Relaxed structures: Sr3Zr3In2N2

In Sr3Zr3In2N2, every Sr atom was replaced by Ca, Ba or Pb. Each began in the structure of Sr3Zr3In2N2, and the atoms and the lattice relaxed within its symmetry.

Ca3Zr3In2N2 (P-4m2), held on the lattice of Sr3Zr3In2N2, relaxed in PBEsol (VASP):
{"group": "P-4m2", "cell": {"a": 4.782, "c": 9.572}, "sites": [["Ca", "1d", 0, 0, 0.5], ["Ca", "2g", 0, 0.5, 0.7503], ["In", "1b", 0.5, 0.5, 0], ["In", "1c", 0.5, 0.5, 0.5], ["N", "2e", 0, 0, 0.2331], ["Zr", "1a", 0, 0, 0], ["Zr", "2g", 0, 0.5, 0.2322]]}
